Relaxed structures: MgZnAsCl

Biaxial strain was applied to a sheet of MgZnAsCl in its plane. Positive strain is tensile. Only the atoms relaxed in the strained cells.

A sheet of MgZnAsCl, relaxed in PBE (Quantum ESPRESSO):
4
Lattice="4.0072 0 0 -2.0036 3.4703 0 0 0 16.5849" pbc="T T F"
Zn 0 0 6.465
As 2.004 1.157 7.025
Mg 0 2.314 8.803
Cl 0 0 10.061

A sheet of MgZnAsCl, -0.5% biaxial strain in its plane, relaxed in PBE (Quantum ESPRESSO):
4
Lattice="3.9861 0 0 -1.9931 3.4521 0 0 0 16.5849" pbc="T T F"
Zn 0 0 6.451
As 1.993 1.151 7.029
Mg 0 2.301 8.805
Cl 0 0 10.07

A sheet of MgZnAsCl, +0.5% biaxial strain in its plane, relaxed in PBE (Quantum ESPRESSO):
4
Lattice="4.0262 0 0 -2.0131 3.4868 0 0 0 16.5849" pbc="T T F"
Zn 0 0 6.477
As 2.013 1.162 7.021
Mg 0 2.325 8.801
Cl 0 0 10.053

A sheet of MgZnAsCl, +1% biaxial strain in its plane, relaxed in PBE (Quantum ESPRESSO):
4
Lattice="4.0462 0 0 -2.0231 3.5041 0 0 0 16.5849" pbc="T T F"
Zn 0 0 6.491
As 2.023 1.168 7.018
Mg 0 2.336 8.8
Cl 0 0 10.045
